Relaxed structures: Hf2GeSiTe2

Biaxial strain was applied to Hf2GeSiTe2 in the (001) plane. Positive strain is tensile. The atoms and the rest of the lattice relaxed, so that the only stress is the imposed one.

Hf2GeSiTe2 (P-4m2), +1% biaxial strain in the (001) plane, relaxed in PBEsol (GPAW) (doubtful):
{"group": "P-4m2", "cell": {"a": 3.738, "c": 8.922}, "sites": [["Ge", "1a", 0, 0, 0], ["Hf", "2g", 0, 0.5, 0.7658], ["Si", "1b", 0.5, 0.5, 0], ["Te", "2g", 0, 0.5, 0.3685]]}

Hf2GeSiTe2 (P-4m2), +2% biaxial strain in the (001) plane, relaxed in PBEsol (GPAW) (doubtful):
{"group": "P-4m2", "cell": {"a": 3.775, "c": 8.544}, "sites": [["Ge", "1a", 0, 0, 0], ["Hf", "2g", 0, 0.5, 0.7564], ["Si", "1b", 0.5, 0.5, 0], ["Te", "2g", 0, 0.5, 0.3786]]}

Hf2GeSiTe2 (P-4m2), +3% biaxial strain in the (001) plane, relaxed in PBEsol (GPAW):
{"group": "P-4m2", "cell": {"a": 3.812, "c": 8.441}, "sites": [["Ge", "1a", 0, 0, 0], ["Hf", "2g", 0, 0.5, 0.7547], ["Si", "1b", 0.5, 0.5, 0], ["Te", "2g", 0, 0.5, 0.3793]]}

Hf2GeSiTe2 (P-4m2), +3% biaxial strain in the (001) plane, other dimensions held, relaxed in PBEsol (GPAW) (doubtful):
{"group": "P-4m2", "cell": {"a": 3.812, "c": 9.182}, "sites": [["Ge", "1a", 0, 0, 0], ["Hf", "2g", 0, 0.5, 0.7721], ["Si", "1b", 0.5, 0.5, 0], ["Te", "2g", 0, 0.5, 0.3601]]}
